Computed properties of La2NTeF (C2/m)

This crystal was modelled from La2NSeF (C2/m) by replacing Se by Te.

Structure relaxed by r2SCAN in the program VASP. Also run on that structure: the hybrid HSE06 (VASP). Relaxed separately: PBEsol (VASP) and the machine-learned potential PET-MAD-S 1.6.

Computing times, on virtual CPUs of a shared Intel Xeon server
Method | k-points | One run
r2SCAN (VASP) | 6×6×6 | 17 min on 16 CPUs
PBEsol (VASP) | 6×6×6 | 3.7 min on 8 CPUs
M06-HF (VASP) | 3×3×3 | 15 min on 16 CPUs
HSE06 (VASP) | 3×3×3 | 6.7 min on 16 CPUs
PET-MAD-S 1.6 | n/a | under 1 s on 1 CPU
One run is the wall time to compute the 10-atom cell from scratch, at fixed geometry with those k-points, plus any analysis of its bands, orbitals and charges, which differs between methods.

Spin-orbit coupling is left out of the properties listed below, though the crystal holds Te.

The crystal is monoclinic (C2/m). Its primitive cell in fractional coordinates:
a, b, c = 4.132, 7.037, 8.821 Å; α, β, γ = 77.05°, 103.54°, 107.07°
N 0.5323 0.8895 0.1752
N 0.4677 0.1105 0.8248
F 0.8437 0.6256 0.0619
F 0.1563 0.3744 0.9381
Te 0.6738 0.7123 0.6354
Te 0.3262 0.2877 0.3646
La 0.9561 0.225 0.6873
La 0.0439 0.775 0.3127
La 0.6534 0.233 0.0737
La 0.3466 0.767 0.9263

At 0 K, PET-MAD-S 1.6 finds no imaginary vibration in a supercell of 20 atoms.

Property | Method and value
Band gap (eV) | r2SCAN gives 1.83, HSE06 gives 2.31, PBEsol gives 1.49
Formation energy (eV/atom) | r2SCAN gives −2.622, PBEsol gives −2.342, PET-MAD-S 1.6 gives −2.610
Volume per atom (Å³) | r2SCAN gives 23.50, PBEsol gives 22.67, PET-MAD-S 1.6 gives 23.49
Bulk modulus (GPa) | PET-MAD-S 1.6 gives 64
Harmonic-mean electron mass (m_e) | r2SCAN gives 1.168

In r2SCAN the gap is indirect; the valence edge is mainly Te p. M06-HF typically makes a semiconductor's gap 4.5 eV too wide. The hybrid M06-HF in the program VASP disagrees on the band gap, giving 7.19 eV.